Relaxed structures: IrP3

In IrP3, one P atom in 24 was replaced by As, Sn or Pb. All runs used one cell of 32 atoms, in which the atoms and the lattice relaxed.

IrP3 (Im-3), relaxed in r2SCAN (our DFT code):
{"group": "Im-3", "cell": {"a": 8.043}, "sites": [["Ir", "8c", 0.25, 0.25, 0.25], ["P", "24g", 0, 0.3542, 0.1392]]}

IrP3 (Im-3), relaxed in PBEsol (our DFT code):
{"group": "Im-3", "cell": {"a": 8.009}, "sites": [["Ir", "8c", 0.25, 0.25, 0.25], ["P", "24g", 0, 0.3543, 0.1402]]}

IrP3 (Im-3), relaxed in AM05 (VASP):
{"group": "Im-3", "cell": {"a": 7.999}, "sites": [["Ir", "8c", 0.25, 0.25, 0.25], ["P", "24g", 0, 0.3548, 0.1402]]}

IrP3 (Im-3), relaxed in r2SCAN+rVV10+SOC (our DFT code):
{"group": "Im-3", "cell": {"a": 8.026}, "sites": [["Ir", "8c", 0.25, 0.25, 0.25], ["P", "24g", 0, 0.354, 0.1392]]}

IrP3 (Im-3), relaxed in HSE06 (our DFT code):
{"group": "Im-3", "cell": {"a": 8.006}, "sites": [["Ir", "8c", 0.25, 0.25, 0.25], ["P", "24g", 0, 0.3549, 0.1393]]}

IrP3 (Im-3), relaxed in HISS+SOC (our DFT code):
{"group": "Im-3", "cell": {"a": 7.979}, "sites": [["Ir", "8c", 0.25, 0.25, 0.25], ["P", "24g", 0, 0.3556, 0.1386]]}

As substituting for P in IrP3 (Im-3), 1 in 24, relaxed in r2SCAN (our DFT code):
32
Lattice="-8.0491 -0.007 0 -0.007 -8.0571 0 0 0 8.0826" pbc="T T T"
P -5.275 -6.953 0
As -2.864 -6.949 0
P -2.867 -1.198 0
P -5.217 -1.141 0
P -0.006 -5.197 1.129
P -8.049 -2.857 1.124
P -5.148 -4.037 1.177
P -2.902 -4.034 1.188
Ir -6.049 -6.048 2.021
Ir -6.037 -2.02 2.021
Ir -2.013 -2.021 2.022
Ir -2 -6.023 2.064
P -1.126 -8.056 2.87
P -4.029 -6.878 2.922
P -4.023 -1.176 2.918
P -6.926 -0.006 2.867
P -6.867 -5.148 4.041
P -1.161 -5.133 4.041
P -6.868 -2.907 4.041
P -1.165 -2.894 4.041
P -1.126 -8.056 5.213
P -4.029 -6.878 5.16
P -4.023 -1.176 5.165
P -6.926 -0.006 5.216
Ir -2 -6.023 6.019
Ir -6.049 -6.048 6.062
Ir -6.037 -2.02 6.062
Ir -2.013 -2.021 6.06
P -5.148 -4.037 6.906
P -2.902 -4.034 6.894
P -0.006 -5.197 6.954
P -8.049 -2.857 6.959

As substituting for P in IrP3 (Im-3), 1 in 24, relaxed in PBEsol (our DFT code):
32
Lattice="-8.0141 -0.0071 0 -0.0071 -8.022 0 0 0 8.0518" pbc="T T T"
P -5.256 -6.917 0
As -2.855 -6.914 0
P -2.857 -1.205 0
P -5.193 -1.145 0
P -0.006 -5.173 1.131
P -8.013 -2.846 1.127
P -5.133 -4.019 1.171
P -2.882 -4.016 1.181
Ir -6.022 -6.021 2.013
Ir -6.01 -2.011 2.013
Ir -2.004 -2.012 2.015
Ir -1.991 -5.996 2.057
P -1.129 -8.022 2.86
P -4.011 -6.849 2.904
P -4.005 -1.169 2.9
P -6.888 -0.006 2.858
P -6.837 -5.133 4.026
P -1.154 -5.116 4.026
P -6.838 -2.886 4.026
P -1.158 -2.872 4.026
P -4.011 -6.849 5.148
P -1.129 -8.022 5.192
P -4.005 -1.169 5.152
P -6.888 -0.006 5.194
Ir -6.022 -6.021 6.038
Ir -1.991 -5.996 5.995
Ir -6.01 -2.011 6.038
Ir -2.004 -2.012 6.037
P -0.006 -5.173 6.921
P -5.133 -4.019 6.881
P -2.882 -4.016 6.87
P -8.013 -2.846 6.925

As substituting for P in IrP3 (Im-3), 1 in 24, relaxed in r2SCAN+rVV10+SOC (our DFT code):
32
Lattice="-8.0319 -0.007 0 -0.007 -8.0402 0 0 0 8.0656" pbc="T T T"
P -5.265 -6.939 0
As -2.856 -6.934 0
P -2.859 -1.195 0
P -5.207 -1.139 0
P -0.006 -5.187 1.126
P -8.031 -2.85 1.121
P -5.137 -4.028 1.176
P -2.896 -4.025 1.187
Ir -6.036 -6.035 2.017
Ir -6.024 -2.016 2.017
Ir -2.008 -2.016 2.018
Ir -1.996 -6.01 2.059
P -1.124 -8.04 2.862
P -4.02 -6.862 2.916
P -4.015 -1.174 2.912
P -6.911 -0.006 2.86
P -6.851 -5.137 4.033
P -1.16 -5.121 4.033
P -6.852 -2.901 4.033
P -1.163 -2.888 4.033
P -4.02 -6.862 5.149
P -1.124 -8.04 5.203
P -4.015 -1.174 5.154
P -6.911 -0.006 5.206
Ir -6.036 -6.035 6.049
Ir -1.996 -6.01 6.006
Ir -6.024 -2.016 6.049
Ir -2.008 -2.016 6.047
P -0.006 -5.187 6.94
P -5.137 -4.028 6.89
P -2.896 -4.025 6.879
P -8.031 -2.85 6.944

As substituting for P in IrP3 (Im-3), 1 in 24, relaxed in HSE06 (our DFT code):
32
Lattice="-8.0116 -0.007 0 -0.007 -8.0197 0 0 0 8.0463" pbc="T T T"
P -5.245 -6.92 0
As -2.854 -6.915 0
P -2.86 -1.194 0
P -5.187 -1.137 0
P -0.006 -5.167 1.124
P -8.011 -2.85 1.119
P -5.125 -4.018 1.165
P -2.888 -4.015 1.175
Ir -6.021 -6.02 2.012
Ir -6.009 -2.011 2.012
Ir -2.003 -2.012 2.014
Ir -1.991 -5.995 2.053
P -1.122 -8.019 2.863
P -4.01 -6.853 2.908
P -4.005 -1.164 2.904
P -6.893 -0.006 2.86
P -6.841 -5.125 4.023
P -1.149 -5.109 4.023
P -6.842 -2.892 4.023
P -1.153 -2.879 4.023
P -4.01 -6.853 5.138
P -4.005 -1.164 5.142
P -1.122 -8.019 5.183
P -6.893 -0.006 5.186
Ir -6.021 -6.02 6.034
Ir -1.991 -5.995 5.993
Ir -6.009 -2.011 6.035
Ir -2.003 -2.012 6.033
P -0.006 -5.167 6.923
P -5.125 -4.018 6.881
P -2.888 -4.015 6.871
P -8.011 -2.85 6.927

As substituting for P in IrP3 (Im-3), 1 in 24, relaxed in HISS+SOC (our DFT code):
32
Lattice="-7.9845 -0.0072 0 -0.0072 -7.9926 0 0 0 8.0168" pbc="T T T"
P -5.22 -6.903 0
As -2.848 -6.896 0
P -2.855 -1.181 0
P -5.164 -1.127 0
P -0.006 -5.144 1.113
P -7.984 -2.846 1.109
P -5.101 -4.004 1.156
P -2.885 -4.001 1.165
Ir -6 -6 2.005
Ir -1.985 -5.975 2.044
Ir -5.989 -2.004 2.004
Ir -1.997 -2.005 2.006
P -1.112 -7.992 2.857
P -3.997 -6.835 2.904
P -3.991 -1.155 2.9
P -6.876 -0.006 2.855
P -6.824 -5.101 4.008
P -1.14 -5.086 4.008
P -6.824 -2.889 4.008
P -1.145 -2.876 4.008
P -3.997 -6.835 5.113
P -3.991 -1.155 5.117
P -1.112 -7.992 5.16
P -6.876 -0.006 5.162
Ir -6 -6 6.012
Ir -1.985 -5.975 5.972
Ir -5.989 -2.004 6.012
Ir -1.997 -2.005 6.01
P -0.006 -5.144 6.903
P -5.101 -4.004 6.861
P -2.885 -4.001 6.851
P -7.984 -2.846 6.908

Sn substituting for P in IrP3 (Im-3), 1 in 24, relaxed in r2SCAN (our DFT code):
32
Lattice="-8.066 -0.0211 0 -0.0211 -8.0734 0 0 0 8.1519" pbc="T T T"
P -5.418 -7.007 0
Sn -2.886 -6.977 0
P -2.93 -1.332 0
P -5.264 -1.167 0
P -0.023 -5.194 1.146
P -8.07 -2.878 1.13
P -5.166 -4.063 1.181
P -2.911 -4.064 1.207
Ir -6.093 -6.066 2.05
Ir -6.051 -2.034 2.039
Ir -2.02 -2.051 2.052
Ir -1.986 -5.994 2.161
P -6.967 -8.089 2.903
P -1.148 -8.07 2.909
P -4.042 -6.899 2.947
P -4.031 -1.18 2.946
P -6.855 -5.143 4.076
P -1.087 -5.09 4.076
P -6.859 -2.908 4.076
P -1.121 -2.876 4.076
P -6.967 -8.089 5.249
P -1.148 -8.07 5.243
P -4.042 -6.899 5.205
P -4.031 -1.18 5.206
Ir -1.986 -5.994 5.991
Ir -6.093 -6.066 6.102
Ir -2.02 -2.051 6.1
Ir -6.051 -2.034 6.113
P -2.911 -4.064 6.945
P -0.023 -5.194 7.006
P -5.166 -4.063 6.97
P -8.07 -2.878 7.022

Sn substituting for P in IrP3 (Im-3), 1 in 24, relaxed in PBEsol (our DFT code):
32
Lattice="-8.0274 -0.0213 0 -0.0214 -8.0347 0 0 0 8.1224" pbc="T T T"
P -5.402 -6.969 0
Sn -2.88 -6.947 0
P -2.921 -1.344 0
P -5.241 -1.172 0
P -0.024 -5.168 1.147
P -8.03 -2.864 1.133
P -5.148 -4.044 1.175
P -2.888 -4.043 1.198
Ir -6.062 -6.037 2.043
Ir -6.02 -2.024 2.032
Ir -2.009 -2.038 2.046
Ir -1.977 -5.965 2.155
P -6.926 -8.051 2.895
P -1.152 -8.033 2.899
P -4.023 -6.864 2.93
P -4.011 -1.171 2.929
P -6.819 -5.125 4.061
P -1.08 -5.07 4.061
P -6.825 -2.885 4.061
P -1.114 -2.85 4.061
P -6.926 -8.051 5.228
P -1.152 -8.033 5.223
P -4.023 -6.864 5.192
P -4.011 -1.171 5.194
Ir -1.977 -5.965 5.967
Ir -6.062 -6.037 6.08
Ir -6.02 -2.024 6.091
Ir -2.009 -2.038 6.076
P -5.148 -4.044 6.947
P -2.888 -4.043 6.925
P -0.024 -5.168 6.975
P -8.03 -2.864 6.989

Sn substituting for P in IrP3 (Im-3), 1 in 24, relaxed in r2SCAN+rVV10+SOC (our DFT code):
32
Lattice="-8.0481 -0.0208 0 -0.0208 -8.0563 0 0 0 8.1342" pbc="T T T"
P -5.408 -6.992 0
Sn -2.877 -6.963 0
P -2.922 -1.328 0
P -5.254 -1.164 0
P -0.024 -5.184 1.143
P -8.051 -2.87 1.128
P -5.154 -4.054 1.18
P -2.904 -4.055 1.205
Ir -6.079 -6.053 2.045
Ir -6.037 -2.029 2.034
Ir -2.015 -2.046 2.048
Ir -1.982 -5.981 2.157
P -6.952 -8.072 2.896
P -1.146 -8.053 2.901
P -4.034 -6.883 2.941
P -4.022 -1.179 2.94
P -6.838 -5.132 4.067
P -1.085 -5.08 4.067
P -6.842 -2.902 4.067
P -1.12 -2.869 4.067
P -6.952 -8.072 5.238
P -1.146 -8.053 5.233
P -4.034 -6.883 5.193
P -4.022 -1.179 5.194
Ir -1.982 -5.981 5.977
Ir -6.079 -6.053 6.089
Ir -6.037 -2.029 6.1
Ir -2.015 -2.046 6.086
P -2.904 -4.055 6.929
P -0.024 -5.184 6.991
P -5.154 -4.054 6.954
P -8.051 -2.87 7.006

Sn substituting for P in IrP3 (Im-3), 1 in 24, relaxed in HSE06 (our DFT code):
32
Lattice="-8.0282 -0.0215 0 -0.0216 -8.0301 0 0 0 8.1187" pbc="T T T"
P -5.382 -6.968 0
Sn -2.874 -6.943 0
P -2.928 -1.332 0
P -5.232 -1.163 0
P -0.023 -5.159 1.14
P -8.032 -2.868 1.126
P -5.142 -4.042 1.168
P -2.895 -4.041 1.189
Ir -6.065 -6.034 2.043
Ir -6.024 -2.024 2.03
Ir -2.011 -2.04 2.044
Ir -1.975 -5.961 2.151
P -6.935 -8.046 2.898
P -1.144 -8.027 2.905
P -4.025 -6.867 2.936
P -4.013 -1.168 2.934
P -6.831 -5.116 4.059
P -1.08 -5.063 4.059
P -6.834 -2.889 4.059
P -1.112 -2.857 4.059
P -6.935 -8.046 5.22
P -1.144 -8.027 5.213
P -4.025 -6.867 5.183
P -4.013 -1.168 5.185
Ir -1.975 -5.961 5.968
Ir -6.065 -6.034 6.076
Ir -6.024 -2.024 6.088
Ir -2.011 -2.04 6.074
P -2.895 -4.041 6.93
P -0.023 -5.159 6.979
P -5.142 -4.042 6.951
P -8.032 -2.868 6.993

Pb substituting for P in IrP3 (Im-3), 1 in 24, relaxed in r2SCAN (our DFT code):
32
Lattice="-8.0687 -0.0264 0 -0.0264 -8.085 0 0 0 8.178" pbc="T T T"
P -5.483 -7.037 0
Pb -2.878 -7.016 0
P -2.956 -1.405 0
P -5.286 -1.179 0
P -8.073 -2.882 1.133
P -0.027 -5.193 1.154
P -5.168 -4.073 1.185
P -2.91 -4.07 1.22
Ir -6.054 -2.04 2.046
Ir -6.099 -6.077 2.056
Ir -2.022 -2.055 2.061
Ir -1.978 -5.985 2.196
P -6.972 -8.104 2.915
P -1.15 -8.078 2.924
P -4.048 -6.906 2.963
P -4.032 -1.182 2.958
P -6.85 -5.15 4.089
P -1.081 -5.087 4.089
P -6.856 -2.913 4.089
P -1.118 -2.871 4.089
P -4.048 -6.906 5.215
P -4.032 -1.182 5.221
P -6.972 -8.104 5.263
P -1.15 -8.078 5.254
Ir -1.978 -5.985 5.982
Ir -6.099 -6.077 6.122
Ir -2.022 -2.055 6.117
Ir -6.054 -2.04 6.132
P -0.027 -5.193 7.024
P -5.168 -4.073 6.993
P -2.91 -4.07 6.958
P -8.073 -2.882 7.045

Pb substituting for P in IrP3 (Im-3), 1 in 24, relaxed in PBEsol (our DFT code):
32
Lattice="-8.0286 -0.0258 0 -0.0258 -8.0448 0 0 0 8.1486" pbc="T T T"
P -5.466 -6.997 0
Pb -2.875 -6.988 0
P -2.947 -1.421 0
P -5.262 -1.183 0
P -8.031 -2.867 1.136
P -0.027 -5.166 1.155
P -5.149 -4.052 1.178
P -2.887 -4.05 1.21
Ir -6.067 -6.046 2.049
Ir -6.021 -2.029 2.039
Ir -2.01 -2.042 2.055
Ir -1.968 -5.957 2.189
P -6.928 -8.063 2.907
P -1.153 -8.039 2.914
P -4.026 -6.869 2.946
P -4.011 -1.171 2.94
P -6.811 -5.13 4.074
P -1.073 -5.065 4.074
P -6.82 -2.889 4.074
P -1.111 -2.845 4.074
P -6.928 -8.063 5.242
P -1.153 -8.039 5.235
P -4.026 -6.869 5.202
P -4.011 -1.171 5.208
Ir -1.968 -5.957 5.96
Ir -6.067 -6.046 6.099
Ir -6.021 -2.029 6.11
Ir -2.01 -2.042 6.094
P -2.887 -4.05 6.939
P -0.027 -5.166 6.994
P -5.149 -4.052 6.97
P -8.031 -2.867 7.013

Pb substituting for P in IrP3 (Im-3), 1 in 24, relaxed in AM05 (VASP):
32
Lattice="-8.0187 -0.0253 0 -0.0253 -8.0334 0 0 0 8.1391" pbc="T T T"
P -5.458 -6.987 0
Pb -2.874 -6.978 0
P -2.947 -1.421 0
P -5.252 -1.181 0
P -8.02 -2.864 1.134
P -0.026 -5.156 1.153
P -5.142 -4.046 1.174
P -2.883 -4.043 1.204
Ir -6.059 -6.037 2.047
Ir -6.014 -2.025 2.037
Ir -2.007 -2.038 2.053
Ir -1.966 -5.949 2.185
P -6.92 -8.051 2.906
P -1.152 -8.028 2.913
P -4.021 -6.861 2.943
P -4.006 -1.167 2.937
P -6.805 -5.122 4.07
P -1.069 -5.057 4.07
P -6.814 -2.884 4.07
P -1.107 -2.84 4.07
P -6.92 -8.051 5.233
P -1.152 -8.028 5.226
P -4.021 -6.861 5.196
P -4.006 -1.167 5.202
Ir -1.966 -5.949 5.954
Ir -6.059 -6.037 6.092
Ir -6.014 -2.025 6.103
Ir -2.007 -2.038 6.086
P -2.883 -4.043 6.935
P -0.026 -5.156 6.986
P -5.142 -4.046 6.965
P -8.02 -2.864 7.005

Pb substituting for P in IrP3 (Im-3), 1 in 24, relaxed in r2SCAN+rVV10+SOC (our DFT code):
32
Lattice="-8.0506 -0.0257 0 -0.0257 -8.0681 0 0 0 8.1571" pbc="T T T"
P -5.473 -7.022 0
Pb -2.872 -7.002 0
P -2.943 -1.396 0
P -5.273 -1.176 0
P -8.054 -2.873 1.131
P -0.027 -5.183 1.151
P -5.156 -4.064 1.183
P -2.903 -4.06 1.217
Ir -6.039 -2.036 2.041
Ir -6.085 -6.065 2.05
Ir -2.016 -2.05 2.056
Ir -1.975 -5.974 2.189
P -6.955 -8.087 2.906
P -1.147 -8.061 2.914
P -4.022 -1.182 2.95
P -4.04 -6.891 2.956
P -6.832 -5.14 4.079
P -1.081 -5.079 4.079
P -6.839 -2.907 4.079
P -1.118 -2.865 4.079
P -1.147 -8.061 5.243
P -4.04 -6.891 5.201
P -4.022 -1.182 5.207
P -6.955 -8.087 5.251
Ir -1.975 -5.974 5.968
Ir -6.085 -6.065 6.107
Ir -6.039 -2.036 6.116
Ir -2.016 -2.05 6.101
P -2.903 -4.06 6.94
P -0.027 -5.183 7.006
P -5.156 -4.064 6.974
P -8.054 -2.873 7.027

Pb substituting for P in IrP3 (Im-3), 1 in 24, relaxed in HSE06 (our DFT code):
32
Lattice="-8.0317 -0.0272 0 -0.0273 -8.0403 0 0 0 8.1432" pbc="T T T"
P -5.439 -6.996 0
Pb -2.868 -6.979 0
P -2.953 -1.4 0
P -5.253 -1.176 0
P -0.026 -5.158 1.147
P -8.036 -2.873 1.128
P -5.146 -4.052 1.17
P -2.896 -4.047 1.199
Ir -6.073 -6.044 2.05
Ir -6.028 -2.03 2.037
Ir -2.014 -2.045 2.052
Ir -1.968 -5.954 2.184
P -6.94 -8.059 2.91
P -1.147 -8.034 2.92
P -4.015 -1.171 2.945
P -4.033 -6.875 2.951
P -6.827 -5.122 4.072
P -1.073 -5.06 4.072
P -6.833 -2.894 4.072
P -1.108 -2.853 4.072
P -6.94 -8.059 5.234
P -1.147 -8.034 5.224
P -4.033 -6.875 5.192
P -4.015 -1.171 5.198
Ir -1.968 -5.954 5.959
Ir -6.073 -6.044 6.094
Ir -6.028 -2.03 6.106
Ir -2.014 -2.045 6.091
P -2.896 -4.047 6.944
P -0.026 -5.158 6.996
P -5.146 -4.052 6.973
P -8.036 -2.873 7.016
